Relaxed structures: ZrO2

In ZrO2, every Zr atom was replaced by Ti or Hf. Each began in the structure of ZrO2, and the atoms and the lattice relaxed within its symmetry.

ZrO2 (P42/nmc), relaxed in RPBE (GPAW):
{"group": "P4_2/nmc", "origin": 2, "cell": {"a": 3.635, "c": 5.342}, "sites": [["O", "4d", 0.25, 0.25, 0.0628], ["Zr", "2b", 0.25, 0.75, 0.75]]}

TiO2 (P42/nmc), unstable to distortion according to a learned potential, relaxed in RPBE (GPAW):
{"group": "P4_2/nmc", "origin": 2, "cell": {"a": 3.41, "c": 5.563}, "sites": [["O", "4d", 0.25, 0.25, 0.1013], ["Ti", "2b", 0.25, 0.75, 0.75]]}

HfO2 (P42/nmc), relaxed in RPBE (GPAW):
{"group": "P4_2/nmc", "origin": 2, "cell": {"a": 3.63, "c": 5.291}, "sites": [["Hf", "2b", 0.25, 0.75, 0.75], ["O", "4d", 0.25, 0.25, 0.0551]]}

TiO2 (P42/nmc), held on the lattice of ZrO2, relaxed in RPBE (GPAW):
{"group": "P4_2/nmc", "origin": 2, "cell": {"a": 3.635, "c": 5.343}, "sites": [["O", "4d", 0.25, 0.25, 0.1099], ["Ti", "2b", 0.25, 0.75, 0.75]]}
